CaMgCuO3 (Amm2)

CaMgCuO3 was modelled from SrMgCuO3 (Amm2; itself made from SrCu2O3 by substitution) by replacing Sr by Ca.

How was it computed?
Structure relaxed by PBEsol in the program GPAW. Relaxed separately: the machine-learned potential MACE-MPA-0.

Computing times, on virtual CPUs of a shared server
Method | k-points | One run
PBEsol (GPAW) | 11×10×10 | 4.1 min on 8 CPUs
r2SCAN (VASP) | 11×10×10 | not given
MACE-MPA-0 | n/a | under 1 s on 1 CPU
One run is the wall time to compute the 6-atom cell from scratch, at fixed geometry with those k-points, plus any analysis of its bands, orbitals and charges, which differs between methods.

A machine-learned potential finds that this structure, once disturbed, distorts and gains at least 101 meV per atom. The density of states is a broadened average over interpolated bands, and can be 20% or more from the value at the Fermi level itself. The k-mesh alone can make changes of about 3% in the density of states, so its trend here is hardly resolved.

What does the calculation predict?
Method | Formation energy (eV/atom) | Volume per atom (Å³) | Density of states at E_F (states/eV per atom)
PBEsol | −1.930 | 12.26 | 0.11
MACE-MPA-0 | −2.028 | 12.65 | n/a

It has no band gap in PBEsol, and the states at the Fermi level are mainly Cu d and O p.

What is known of its stability?
At 0 K, MACE-MPA-0 finds it unstable, with imaginary vibration at the zone centre (down to 120i cm⁻¹).

Where are the atoms?
data_CaMgCuO3
_symmetry_space_group_name_H-M 'Amm2'
_symmetry_Int_Tables_number 38
_cell_length_a 3.243
_cell_length_b 3.941
_cell_length_c 11.514
_cell_angle_alpha 90
_cell_angle_beta 90
_cell_angle_gamma 90
loop_
_atom_site_label
_atom_site_fract_x
_atom_site_fract_y
_atom_site_fract_z
O1 0 0 0.8389
O2 0 0 0.1682
O3 0 0 0.4993
Mg1 0 0 0.6691
Cu1 0 0 0.3351
Ca1 0.5 0 0.9895